B4As3P (P63mc)

B4As3P was built from BP (P63mc) by replacing 75% of the P by As in an ordered pattern.

HSE06: hybrid DFT (VASP), gave the structure
r2SCAN: meta-GGA DFT (VASP), relaxed for itself
RPA@r2SCAN: random-phase approximation (VASP), at the HSE06 geometry

Computing times, on virtual CPUs of a shared Intel Xeon server
Method | k-points | One run
HSE06 (VASP) | 3×3×3 | 5.8 min on 6 CPUs
r2SCAN (VASP) | 5×5×5 | 3.2 min on 1 CPU
r2SCAN+D4 (VASP) | 5×5×5 | 4.3 min on 1 CPU
MS1 (VASP) | 5×5×5 | 3.2 min on 1 CPU
Hartree-Fock (VASP) | 3×3×3 | 6.9 min on 4 CPUs
RPA@r2SCAN (VASP) | n/a | 76 min on 16 CPUs
One run is the wall time to compute the 16-atom cell from scratch, at fixed geometry with those k-points, plus any analysis of its bands, orbitals and charges, which differs between methods. Semilocal runs correct the energies, forces and stresses of HSE06 (VASP) for a coarse k-mesh, and a single run's time leaves them out. The RPA's time for a cell covers about twenty starts of its program, on the primitive cell and several k-meshes, which count as one run.

The formation energy's elemental references include orthorhombic P. The RPA's numerical error is about 5 meV per atom in a crystal with a clear gap and 15 in one without, or at times three times that, so it doesn't resolve smaller differences. The HSE06 k-mesh is coarse, which can put its gap about 0.05 eV off.

Hexagonal, P63mc (No. 186), with a = 6.623 Å, c = 5.484 Å
B 6c (0.1719, 0.3438, 0.495), 2b (1/3, 2/3, 0.014)
As 6c (0.3365, 0.1683, 0.374)
P 2b (1/3, 2/3, 0.374)

B has 3 As at 2.04 to 2.08 and 1 P at 1.97 to 1.98 Å.

Property | HSE06 | r2SCAN | RPA@r2SCAN
Band gap (eV) | 1.67 | 1.19 | n/a
Formation energy (eV/atom) | −0.202 | −0.186 | −0.229
Volume per atom (Å³) | 13.02 | 13.15 | n/a
Harmonic-mean electron mass (m_e) | n/a | 0.307 | n/a
Harmonic-mean hole mass (m_e) | n/a | 0.30 | n/a

In HSE06 the gap is direct in this ordered cell; the valence edge is mainly B p and As p. Hartree-Fock typically makes a semiconductor's gap 5.9 eV too wide. Hartree-Fock in the program VASP disagrees on the band gap, giving 7.34 eV. The tight-binding model GFN1-xTB disagrees on the band gap, giving 2.20 eV.

At 0 K, the machine-learned potential PET-MAD-S 1.6 finds no imaginary vibration in a supercell of 32 atoms. Its HSE06 energy of mixing from BP and BAs in the P63mc structure is +6 meV/atom. In RPA@r2SCAN (VASP), at the HSE06 geometry, this crystal's energy of mixing from BP and BAs in the P63mc structure is 7.7 meV/atom.